Computed properties of MnFe2Pt9 (P4/mmm)

MnFe2Pt9 was built from MnFe2Ni9 (P4/mmm; itself made from Ni3Fe by substitution) by replacing Ni by Pt.

The geometry is from PBE (VASP, 500 eV cutoff) under symmetry constraints. Single-point runs followed with MS2 (VASP). Values from the machine-learned potential PET-OMat-S follow a separate relaxation.

Computing times, on virtual CPUs of a shared server
Method | k-points | One run
PBE (VASP) | 9×9×3 | 3 min on 16 CPUs
MS2 (VASP) | 9×9×3 | 26 min on 16 CPUs
PET-OMat-S | n/a | under 1 s on 1 CPU
One run is the wall time to compute the 12-atom cell from scratch, at fixed geometry with those k-points, plus any analysis of its bands, orbitals and charges, which differs between methods.

The density of states is a broadened average over interpolated bands, and can be 20% or more from the value at the Fermi level itself. The formation energy's elemental references include antiferromagnetic fcc Mn. The spins were started parallel, and another order may lie lower.

Formation energy (eV/atom): PBE gives −0.255, PET-OMat-S gives −0.267
Spin moment per atom (μB): PBE gives 1.08, MS2 gives 1.09
Volume per atom (Å³): PBE gives 15.00, PET-OMat-S gives 14.98
Bulk modulus (GPa): PET-OMat-S gives 198
Density of states within 0.4 eV of E_F (states/eV per atom): PBE gives 0.94, MS2 gives 0.79

It has no band gap in PBE, and the states at the Fermi level are mainly Pt d and Fe d.

At 0 K, PET-OMat-S finds no imaginary vibration in a supercell of 48 atoms.

The crystal is tetragonal (P4/mmm). Its primitive cell in extended XYZ format, in Å:
12
Lattice="3.9129 0 0 0 3.9129 0 0 0 11.7578" pbc="T T T"
Mn 0 0 5.879
Fe 0 0 9.793
Fe 0 0 1.964
Pt 0 1.956 0
Pt 1.956 1.956 9.813
Pt 1.956 0 0
Pt 0 1.956 3.892
Pt 1.956 1.956 1.945
Pt 1.956 0 3.892
Pt 0 1.956 7.866
Pt 1.956 1.956 5.879
Pt 1.956 0 7.866